Relaxed structures: CsPbBiCl6

In CsPbBiCl6, every Cl atom was replaced by F, Br or I. Each began in the structure of CsPbBiCl6, and the atoms and the lattice relaxed within its symmetry.

CsPbBiCl6 (P312), relaxed in LDA (CP2K) (doubtful: it relaxed to a cell whose proportions differ from the given one's by over 8%):
{"group": "P312", "cell": {"a": 7.263, "c": 6.79}, "sites": [["Bi", "1f", "2/3", "1/3", 0.5], ["Cl", "6l", 0.396, 0.0133, 0.7393], ["Cs", "1a", 0, 0, 0], ["Pb", "1d", "1/3", "2/3", 0.5]]}

CsPbBiF6 (P312), unstable to distortion according to a learned potential, relaxed in PBEsol (our DFT code):
{"group": "P312", "cell": {"a": 6.476, "c": 6.021}, "sites": [["Bi", "1f", "2/3", "1/3", 0.5], ["Cs", "1a", 0, 0, 0], ["F", "6l", 0.3883, 0.0206, 0.7021], ["Pb", "1d", "1/3", "2/3", 0.5]]}

CsPbBiF6 (P312), unstable to distortion according to a learned potential, relaxed in LDA (CP2K):
{"group": "P312", "cell": {"a": 6.43, "c": 5.643}, "sites": [["Bi", "1f", "2/3", "1/3", 0.5], ["Cs", "1a", 0, 0, 0], ["F", "6l", 0.3829, 0.0165, 0.7092], ["Pb", "1d", "1/3", "2/3", 0.5]]}

CsPbBiBr6 (P312), relaxed in PBEsol (our DFT code):
{"group": "P312", "cell": {"a": 7.592, "c": 7.821}, "sites": [["Bi", "1f", "2/3", "1/3", 0.5], ["Br", "6l", 0.3817, 0.0149, 0.7181], ["Cs", "1a", 0, 0, 0], ["Pb", "1d", "1/3", "2/3", 0.5]]}

CsPbBiBr6 (P312), relaxed in LDA (CP2K) (doubtful: it relaxed to a cell whose proportions differ from the given one's by over 8%):
{"group": "P312", "cell": {"a": 7.58, "c": 7.041}, "sites": [["Bi", "1f", "2/3", "1/3", 0.5], ["Br", "6l", 0.4001, 0.0111, 0.7488], ["Cs", "1a", 0, 0, 0], ["Pb", "1d", "1/3", "2/3", 0.5]]}

CsPbBiI6 (P312), relaxed in PBEsol (our DFT code):
{"group": "P312", "cell": {"a": 8.047, "c": 8.34}, "sites": [["Bi", "1f", "2/3", "1/3", 0.5], ["Cs", "1a", 0, 0, 0], ["I", "6l", 0.3791, 0.012, 0.721], ["Pb", "1d", "1/3", "2/3", 0.5]]}

CsPbBiI6 (P312), relaxed in LDA (CP2K) (doubtful: it relaxed to a cell whose proportions differ from the given one's by over 8%):
{"group": "P312", "cell": {"a": 8.042, "c": 7.583}, "sites": [["Bi", "1f", "2/3", "1/3", 0.5], ["Cs", "1a", 0, 0, 0], ["I", "6l", 0.3981, 0.0083, 0.7499], ["Pb", "1d", "1/3", "2/3", 0.5]]}

CsPbBiBr6 (P312), held on the lattice of CsPbBiCl6, relaxed in r2SCAN (our DFT code):
{"group": "P312", "cell": {"a": 7.371, "c": 7.546}, "sites": [["Bi", "1f", "2/3", "1/3", 0.5], ["Br", "6l", 0.3892, 0.0133, 0.738], ["Cs", "1a", 0, 0, 0], ["Pb", "1d", "1/3", "2/3", 0.5]]}

CsPbBiBr6 (P312), held on the lattice of CsPbBiCl6, relaxed in PBEsol (our DFT code):
{"group": "P312", "cell": {"a": 7.305, "c": 7.446}, "sites": [["Bi", "1f", "2/3", "1/3", 0.5], ["Br", "6l", 0.3923, 0.0125, 0.7423], ["Cs", "1a", 0, 0, 0], ["Pb", "1d", "1/3", "2/3", 0.5]]}

CsPbBiBr6 (P312), held on the lattice of CsPbBiCl6, relaxed in LDA (CP2K) (doubtful: it relaxed to a cell whose proportions differ from the given one's by over 8%):
{"group": "P312", "cell": {"a": 7.264, "c": 6.78}, "sites": [["Bi", "1f", "2/3", "1/3", 0.5], ["Br", "6l", 0.4048, 0.0084, 0.7666], ["Cs", "1a", 0, 0, 0], ["Pb", "1d", "1/3", "2/3", 0.5]]}
